Relaxed structures: Hg3S2Te

The S and Te atoms of Hg3S2Te were arranged in different patterns on the sites that they share. All patterns used one cell of 12 atoms with 6 of these sites, and the atoms and the lattice relaxed.

Hg3S2Te (Cm), relaxed in r2SCAN (VASP):
{"group": "Cm", "cell": {"a": 7.519, "b": 13.067, "c": 4.35, "beta": 125.34}, "sites": [["Hg", "2a", 0.2036, 0.5, 0.037], ["Hg", "4b", 0.1497, 0.1775, 0.983], ["S", "4b", 0.417, 0.3302, 0.2503], ["Te", "2a", 0.413, 0, 0.2465]]}

Hg3S2Te (Cm), relaxed in PBEsol (Quantum ESPRESSO) (doubtful: it relaxed to a cell whose proportions differ from the given one's by over 8%):
{"group": "Cm", "cell": {"a": 7.457, "b": 12.949, "c": 4.303, "beta": 125.24}, "sites": [["Hg", "2a", 0.3726, 0, 0.0395], ["Hg", "4b", 0.3154, 0.3219, 0.982], ["S", "4b", 0.0836, 0.3301, 0.2502], ["Te", "2a", 0.0793, 0, 0.2461]]}
